La8AgGa2 (C2/m)

The starting structure is a calculated one from the Alexandria database (agm003529947).

Method
Our DFT code relaxed the cell in r2SCAN, with our DFT code's soft PAW datasets, plane waves to 500 eV, Gaussian smearing of 0.1 eV. That geometry also served for the hybrid HSE06 (our DFT code). A copy was also relaxed with PBEsol (our DFT code) and the machine-learned potential PET-MAD-S 1.6.

Computing times, on virtual CPUs of a shared AMD EPYC server
Method | k-points | One run
r2SCAN (our DFT code) | 6×4×6 | 2.6 min on 2 CPUs
r2SCAN (GPAW) | 6×4×6 | not given
PBEsol (our DFT code) | 6×4×6 | 98 s on 1 CPU
mBEEF (VASP) | 6×4×6 | not given
r2SCAN+SOC (our DFT code) | 6×4×6 | 2.6 min on 6 CPUs
HSE06 (our DFT code) | 6×4×6 | 4 min on 8 CPUs
PET-MAD-S 1.6 | n/a | under 1 s on 1 CPU
One run is the wall time to compute the 11-atom cell from scratch, at fixed geometry with those k-points, plus any analysis of its bands, orbitals and charges, which differs between methods.

HSE06 tends to make a metal's bands too wide and its moments too large, so a GGA is often nearer to measurement. The density of states is a broadened average over interpolated bands, and can be 20% or more from the value at the Fermi level itself.

Properties
Property | Method and value
Formation energy (eV/atom) | r2SCAN gives −0.303, PBEsol gives −0.251, PET-MAD-S 1.6 gives −0.295
Volume per atom (Å³) | r2SCAN gives 31.37, PBEsol gives 29.41, PET-MAD-S 1.6 gives 30.41
Bulk modulus (GPa) | PBEsol gives 39, PET-MAD-S 1.6 gives 36
Density of states within 0.4 eV of E_F (states/eV per atom) | r2SCAN gives 1.05, HSE06 gives 0.84, PBEsol gives 1.16
Shear modulus (GPa) | PBEsol gives 10, PET-MAD-S 1.6 gives 10
Debye temperature from elasticity (K) | PBEsol gives 133, PET-MAD-S 1.6 gives 133

It has no band gap in r2SCAN. It has none in HSE06 either.

Stability
At 0 K, PBEsol finds no imaginary vibration at the zone centre, though PET-MAD-S 1.6 finds a vibration that is very soft or unstable.

Structure
The crystal is monoclinic (C2/m). Its primitive cell in fractional coordinates:
a, b, c = 5.267, 6.954, 10.061 Å; α, β, γ = 103.52°, 105.17°, 90°
Ga 0.318 0.2702 0.6359
Ga 0.682 0.7298 0.3641
Ag 0 0 0
La 0.0928 0.4646 0.1857
La 0.9072 0.5354 0.8143
La 0.162 0.9692 0.3239
La 0.838 0.0308 0.6761
La 0.2917 0.7048 0.5834
La 0.7083 0.2952 0.4166
La 0.4806 0.2222 0.9612
La 0.5194 0.7778 0.0388